Relaxed structures: NaBaHgBi

Films of NaBaHgBi with (110) faces were cut to different thicknesses. Each has the bulk's composition, and bare surfaces. The in-plane lattice was held at the bulk's, and all atoms relaxed.

The (110) surface of NaBaHgBi (F-43m), 5.7 Å film, relaxed in HSE06:
8
Lattice="8.1604 0 0 0 5.7703 0 0 0 15.8299" pbc="T T F"
Hg 5.83 0 6.228
Ba 0.178 2.885 6.266
Bi 2.262 0 6.74
Na 3.971 2.885 6.879
Na 8.051 0 8.951
Bi 6.342 2.885 9.09
Ba 4.259 0 9.564
Hg 1.749 2.885 9.601

The (110) surface of NaBaHgBi (F-43m), 5.7 Å film, relaxed in PBEsol:
8
Lattice="8.0056 0 0 0 5.6608 0 0 0 15.8299" pbc="T T F"
Ba 0.092 2.83 6.276
Hg 5.814 0 6.531
Bi 2.179 0 6.72
Na 3.923 2.83 6.786
Na 7.926 0 9.044
Bi 6.181 2.83 9.11
Hg 1.811 2.83 9.299
Ba 4.095 0 9.553

The (110) surface of NaBaHgBi (F-43m), 5.7 Å film, relaxed in r2SCAN:
8
Lattice="8.1449 0 0 0 5.7593 0 0 0 15.8299" pbc="T T F"
Ba 0.139 2.88 6.251
Hg 5.871 0 6.352
Bi 2.242 0 6.735
Na 3.966 2.88 6.853
Na 8.038 0 8.977
Bi 6.314 2.88 9.095
Hg 1.799 2.88 9.478
Ba 4.212 0 9.579

The (110) surface of NaBaHgBi (F-43m), 8.5 Å film, relaxed in HSE06:
12
Lattice="8.1604 0 0 0 5.7703 0 0 0 18.6597" pbc="T T F"
Hg 5.632 0 5.975
Ba 0.137 2.885 6.395
Bi 2.228 0 6.468
Na 3.936 2.885 6.701
Na 0.229 0 9.33
Ba 4.26 0 9.33
Hg 2.035 2.885 9.33
Bi 6.333 2.885 9.33
Na 3.936 2.885 11.959
Bi 2.228 0 12.192
Ba 0.137 2.885 12.265
Hg 5.632 0 12.685

The (110) surface of NaBaHgBi (F-43m), 8.5 Å film, relaxed in PBEsol:
12
Lattice="8.0056 0 0 0 5.6608 0 0 0 18.6597" pbc="T T F"
Ba 0.087 2.83 6.435
Bi 2.032 0 6.495
Hg 6.026 0 6.656
Na 3.856 2.83 6.662
Na 0.104 0 9.33
Ba 3.948 0 9.33
Hg 1.887 2.83 9.33
Bi 6.086 2.83 9.33
Hg 6.026 0 12.004
Na 3.856 2.83 11.998
Bi 2.032 0 12.164
Ba 0.087 2.83 12.225

The (110) surface of NaBaHgBi (F-43m), 8.5 Å film, relaxed in r2SCAN:
12
Lattice="8.1449 0 0 0 5.7593 0 0 0 18.6597" pbc="T T F"
Hg 5.738 0 6.17
Ba 0.123 2.88 6.403
Bi 2.203 0 6.457
Na 3.923 2.88 6.678
Na 0.192 0 9.33
Ba 4.186 0 9.33
Hg 2.017 2.88 9.33
Bi 6.281 2.88 9.33
Na 3.923 2.88 11.981
Bi 2.203 0 12.203
Ba 0.123 2.88 12.256
Hg 5.738 0 12.49

The (110) surface of NaBaHgBi (F-43m), 11.3 Å film, relaxed in HSE06:
16
Lattice="8.1604 0 0 0 5.7703 0 0 0 21.4896" pbc="T T F"
Hg 5.813 0 6.225
Ba 0.13 2.885 6.254
Bi 2.194 0 6.524
Na 3.97 2.885 6.6
Na 8.159 0 9.089
Bi 6.214 2.885 9.064
Hg 2.049 2.885 9.169
Ba 4.113 0 9.475
Ba 0.032 2.885 12.014
Hg 6.129 0 12.321
Bi 2.134 0 12.426
Na 4.079 2.885 12.401
Na 8.05 0 14.89
Bi 6.274 2.885 14.965
Ba 4.21 0 15.235
Hg 1.733 2.885 15.265

The (110) surface of NaBaHgBi (F-43m), 11.3 Å film, relaxed in PBEsol:
16
Lattice="8.0056 0 0 0 5.6608 0 0 0 21.4896" pbc="T T F"
Ba 0.083 2.83 6.338
Bi 2.111 0 6.595
Hg 5.868 0 6.588
Na 3.903 2.83 6.606
Bi 6.048 2.83 9.114
Na 0.024 0 9.215
Hg 1.986 2.83 9.168
Ba 3.995 0 9.504
Ba 7.998 2.83 11.986
Hg 5.989 0 12.322
Na 4.027 2.83 12.275
Bi 2.045 0 12.376
Na 7.906 0 14.883
Hg 1.865 2.83 14.902
Bi 6.114 2.83 14.895
Ba 4.086 0 15.151

The (110) surface of NaBaHgBi (F-43m), 11.3 Å film, relaxed in r2SCAN:
16
Lattice="8.1449 0 0 0 5.7593 0 0 0 21.4896" pbc="T T F"
Ba 0.111 2.88 6.25
Hg 5.867 0 6.34
Bi 2.18 0 6.529
Na 3.963 2.88 6.6
Na 0.004 0 9.102
Bi 6.188 2.88 9.065
Hg 2.033 2.88 9.155
Ba 4.09 0 9.486
Ba 0.017 2.88 12.003
Hg 6.106 0 12.335
Bi 2.115 0 12.425
Na 4.076 2.88 12.388
Na 8.035 0 14.889
Bi 6.252 2.88 14.96
Hg 1.794 2.88 15.15
Ba 4.183 0 15.24

The (110) surface of NaBaHgBi (F-43m), 14.1 Å film, relaxed in HSE06:
20
Lattice="8.1604 0 0 0 5.7703 0 0 0 24.3195" pbc="T T F"
Hg 5.725 0 6.08
Ba 0.117 2.885 6.31
Bi 2.176 0 6.439
Na 3.917 2.885 6.62
Na 0.088 0 9.161
Bi 6.229 2.885 9.167
Ba 4.137 0 9.34
Hg 2.017 2.885 9.26
Bi 2.055 0 12.16
Hg 6.226 0 12.16
Ba 0.034 2.885 12.16
Na 4.076 2.885 12.16
Ba 4.137 0 14.979
Hg 2.017 2.885 15.06
Na 0.088 0 15.158
Bi 6.229 2.885 15.152
Na 3.917 2.885 17.7
Bi 2.176 0 17.88
Ba 0.117 2.885 18.01
Hg 5.725 0 18.239

The (110) surface of NaBaHgBi (F-43m), 14.1 Å film, relaxed in PBEsol:
20
Lattice="8.0056 0 0 0 5.6608 0 0 0 24.3195" pbc="T T F"
Ba 0.095 2.83 6.401
Bi 2.08 0 6.54
Hg 5.935 0 6.594
Na 3.877 2.83 6.651
Bi 6.067 2.83 9.222
Na 0.056 0 9.254
Hg 1.935 2.83 9.289
Ba 3.989 0 9.402
Bi 1.952 0 12.16
Hg 6.064 0 12.16
Na 3.969 2.83 12.16
Ba 7.996 2.83 12.16
Ba 3.989 0 14.917
Hg 1.935 2.83 15.031
Na 0.056 0 15.066
Bi 6.067 2.83 15.097
Hg 5.935 0 17.726
Na 3.877 2.83 17.668
Bi 2.08 0 17.779
Ba 0.095 2.83 17.918

The (110) surface of NaBaHgBi (F-43m), 14.1 Å film, relaxed in r2SCAN:
20
Lattice="8.1449 0 0 0 5.7593 0 0 0 24.3195" pbc="T T F"
Hg 5.864 0 6.288
Ba 0.113 2.88 6.312
Bi 2.159 0 6.451
Na 3.92 2.88 6.615
Na 0.072 0 9.173
Bi 6.197 2.88 9.168
Hg 1.997 2.88 9.252
Ba 4.095 0 9.358
Bi 2.012 0 12.16
Hg 6.193 0 12.16
Ba 0.011 2.88 12.16
Na 4.039 2.88 12.16
Ba 4.095 0 14.961
Na 0.072 0 15.146
Hg 1.997 2.88 15.067
Bi 6.197 2.88 15.152
Na 3.92 2.88 17.705
Bi 2.159 0 17.868
Hg 5.864 0 18.032
Ba 0.113 2.88 18.008
